Relaxed structures: SiO2

One point defect at a time was put into SiO2: O vacancy; Si vacancy; O interstitial. The perfect cell has 27 atoms. Its lattice was held, and the atoms relaxed.

A neutral O interstitial in SiO2 (P3121), 27-atom cell, relaxed in PBEsol (VASP):
28
Lattice="4.9584 0 5.4527 -2.4792 4.2941 5.4527 -2.4792 -4.2941 5.4527" pbc="T T T"
Si -1.22 2.017 3.591
O 0.21 1.797 4.318
O 0.321 -1.847 4.841
Si -1.239 -1.892 5.257
O -1.732 -3.286 6.022
O 3.21 -0.658 6.081
O -1.596 -0.577 6.124
O 1.419 1.235 6.574
Si 2.27 0.021 7.213
O -0.961 -3.107 7.263
Si -2.543 -0.029 7.325
O 1.175 -1.067 7.742
O -3.562 -1.176 7.852
O -0.808 2.934 8.059
O 3.204 0.621 8.409
O 1.032 -3.711 8.536
O -1.63 0.461 8.575
Si 1.267 -2.148 8.952
Si -1.09 1.84 9.228
O 2.818 -2.045 9.39
O 0.297 1.512 9.979
O 0.246 -1.729 10.14
O 2.702 2.555 10.169
Si -1.194 -1.959 10.852
Si 1.342 2.245 10.982
O -1.69 -0.569 11.555
O 1.583 1.242 12.229
Si -2.442 -0.124 12.918
